ScNbSn2 (Pmn21)

This crystal was modelled from ScNbSi2 (Pmn21; itself made from ZrSi by substitution) by replacing Si by Sn.

GPAW relaxed the cell in PBE, with GPAW's PBE PAW data sets, plane waves to 550 eV, Gaussian smearing of 0.1 eV. A copy was also relaxed with the machine-learned potential PET-OMat-S.

Computing times, on virtual CPUs of a shared server
Method | k-points | One run
PBE (GPAW) | 10×5×7 | 3.4 min on 6 CPUs
PET-OMat-S | n/a | under 1 s on 1 CPU
One run is the wall time to compute the 8-atom cell from scratch, at fixed geometry with those k-points, plus any analysis of its bands, orbitals and charges, which differs between methods.

The crystal is orthorhombic (Pmn21). Its primitive cell in extended XYZ format, in Å:
8
Lattice="4.1995 0 0 0 7.4652 0 0 0 5.6231" pbc="T T T"
Sn 0 5.213 3.793
Sn 2.1 5.883 1.845
Sn 2.1 2.252 0.981
Sn 0 1.582 4.656
Sc 2.1 6.969 4.816
Sc 0 0.496 2.005
Nb 0 4.195 0.792
Nb 2.1 3.27 3.604

At 0 K, PET-OMat-S finds it unstable, with imaginary vibration in a supercell of 32 atoms (down to 26i cm⁻¹).

Method | Formation energy (eV/atom) | Volume per atom (Å³) | Bulk modulus (GPa)
PBE | −0.209 | 22.04 | n/a
PET-OMat-S | −0.205 | 22.22 | 91

It has no band gap in PBE.